BaSrSnPbO6 (F-43m)

This crystal was built from BaSnO3 (Pm-3m) by replacing 50% of the Sn by Pb in an ordered pattern, then replacing 50% of the Ba by Sr in an ordered pattern.

How was it computed?
GPAW relaxed the cell in PBEsol, with GPAW's PBE PAW data sets, plane waves to 800 eV, Gaussian smearing of 0.02 eV. That geometry also served for the hybrid B3LYP (VASP). A copy was also relaxed with the machine-learned potential MACE-MPA-0.

Computing times, on virtual CPUs of a shared server
Method | k-points | One run
PBEsol (GPAW) | 6×6×6 | 4.4 min on 2 CPUs
B3LYP (VASP) | 3×3×3 | not given
MACE-MPA-0 | n/a | under 1 s on 1 CPU
One run is the wall time to compute the 10-atom cell from scratch, at fixed geometry with those k-points, plus any analysis of its bands, orbitals and charges, which differs between methods.

A machine-learned potential finds that this structure, once disturbed, distorts and gains at least 43 meV per atom. Spin-orbit coupling is left out of the properties listed below, though the crystal holds Pb.

What does the calculation predict?
Method | Band gap (eV) | Formation energy (eV/atom) | Volume per atom (Å³)
PBEsol | 0.00 | −2.002 | 14.50
B3LYP | 1.48 | n/a | n/a
MACE-MPA-0 | n/a | −2.058 | 15.19

It has no band gap in PBEsol. mBJ in the program VASP has no result, as it failed a test of convergence.

What is known of its stability?
At 0 K, MACE-MPA-0 finds it unstable, with imaginary vibration at the zone centre (down to 165i cm⁻¹).

Where are the atoms?
data_BaSrSnPbO6
_symmetry_space_group_name_H-M 'F-43m'
_symmetry_Int_Tables_number 216
_cell_length_a 8.34
_cell_length_b 8.34
_cell_length_c 8.34
_cell_angle_alpha 90
_cell_angle_beta 90
_cell_angle_gamma 90
loop_
_atom_site_label
_atom_site_fract_x
_atom_site_fract_y
_atom_site_fract_z
O1 0 0 0.2553
Pb1 0 0 0
Sn1 0 0 0.5
Sr1 0.25 0.25 0.75
Ba1 0.25 0.25 0.25

Sn has 6 O at 2.04 Å; Pb has 6 O at 2.13 Å.